Crystal record: MgZrAg (P4/nmm)

The starting structure is a calculated one from the Alexandria database (agm005670643).

How was it computed?
The geometry is from r2SCAN (our DFT code, 500 eV cutoff) under symmetry constraints. Single-point runs followed with the hybrid HSE06 (our DFT code). Values from PBEsol (our DFT code) and the machine-learned potential MACE-MPA-0 follow a separate relaxation.

Computing times, on virtual CPUs of a shared AMD EPYC server
Method | k-points | One run
r2SCAN (our DFT code) | 12×12×4 | 53 s on 1 CPU
r2SCAN (VASP) | 12×12×4 | not given
PBEsol (our DFT code) | 12×12×4 | 39 s on 1 CPU
rMS-RPBEl (VASP) | 12×12×4 | not given
r2SCAN+SOC (our DFT code) | 12×12×4 | 84 s on 2 CPUs
HSE06 (our DFT code) | 11×11×4 | 33 s on 8 CPUs
HSE12 (our DFT code) | 11×11×4 | 31 s on 8 CPUs
MACE-MPA-0 | n/a | under 1 s on 1 CPU
One run is the wall time to compute the 6-atom cell from scratch, at fixed geometry with those k-points, plus any analysis of its bands, orbitals and charges, which differs between methods.

HSE06 tends to make a metal's bands too wide and its moments too large, so a GGA is often nearer to measurement. The density of states is a broadened average over interpolated bands, and can be 20% or more from the value at the Fermi level itself.

Where are the atoms?
The crystal is tetragonal (P4/nmm). Its primitive cell in JSON:
{"lattice_angstrom": [[3.3273, 0.0, 0.0], [0.0, 3.3273, 0.0], [0.0, 0.0, 11.0506]], "species": ["Mg", "Mg", "Zr", "Zr", "Ag", "Ag"], "fractional": [[0.5, 0.0, 0.094], [0.0, 0.5, 0.906], [0.5, 0.0, 0.4068], [0.0, 0.5, 0.5932], [0.5, 0.0, 0.7641], [0.0, 0.5, 0.2359]]}

What does the calculation predict?
Formation energy (eV/atom): r2SCAN gives −0.139, PBEsol gives −0.155, MACE-MPA-0 gives −0.155
Volume per atom (Å³): r2SCAN gives 20.39, PBEsol gives 19.93, MACE-MPA-0 gives 20.62
Bulk modulus (GPa): PBEsol gives 74, MACE-MPA-0 gives 67
Density of states at E_F (states/eV per atom): r2SCAN gives 0.34, HSE06 gives 0.27, PBEsol gives 0.40
Highest phonon at Γ (cm⁻¹): PBEsol gives 248, MACE-MPA-0 gives 208

It has no band gap in r2SCAN. It has none in HSE06 or HSE12 either.

What is known of its stability?
At 0 K, PBEsol finds no imaginary vibration at the zone centre.